Orthorhombic PdPtSeTe from first principles

This crystal was built from PdPtSTe (Pmm2; itself made from PtS by substitution) by replacing S by Se.

VASP relaxed the cell in PBEsol, with PBE PAW potentials (Se, Pd, Te, Pt), a 520 eV cutoff, Gaussian smearing of 0.1 eV. A copy was also relaxed with the machine-learned potential SevenNet-0.

Computing times, on virtual CPUs of a shared server
Method | k-points | One run
PBEsol (VASP) | 10×10×6 | 2.4 min on 1 CPU
r2SCAN (VASP) | 10×10×6 | 3.5 min on 2 CPUs
SevenNet-0 | n/a | under 1 s on 1 CPU
One run is the wall time to compute the 4-atom cell from scratch, at fixed geometry with those k-points, plus any analysis of its bands, orbitals and charges, which differs between methods.

The density of states is a broadened average over interpolated bands, and can be 20% or more from the value at the Fermi level itself. The orbitals' densities at the program's own Fermi level add up to more than the PBEsol density of states. Two such values in three are over 10% too low, and some by half. The Fermi velocity is from interpolated bands, which at times puts it 10 to 20% too low.

The crystal is orthorhombic, Pmm2 (No. 25), with a = 3.801 Å, b = 3.808 Å, c = 6.571 Å. Its sites are Se 1a (0, 0, 0.751); Pd 1c (1/2, 0, 0.511); Te 1a (0, 0, 0.249); Pt 1b (0, 1/2, 0.989).

At 0 K, local-orbital LDA in the program SIESTA finds no imaginary vibration at the zone centre, though SevenNet-0 finds it unstable, with imaginary vibration in a supercell of 32 atoms (down to 27i cm⁻¹).

Property | PBEsol | SevenNet-0
Formation energy (eV/atom) | −0.218 | −0.313
Volume per atom (Å³) | 23.77 | 24.45
Bulk modulus (GPa) | n/a | 86
Density of states at E_F (states/eV per atom) | 0.19 | n/a
Highest phonon at Γ (cm⁻¹) | n/a | 213
Mean Fermi velocity (10⁵ m/s) | 3.9 | n/a

It has no band gap in PBEsol. Local-orbital LDA in the program SIESTA disagrees on the formation energy, giving −0.047 eV/atom.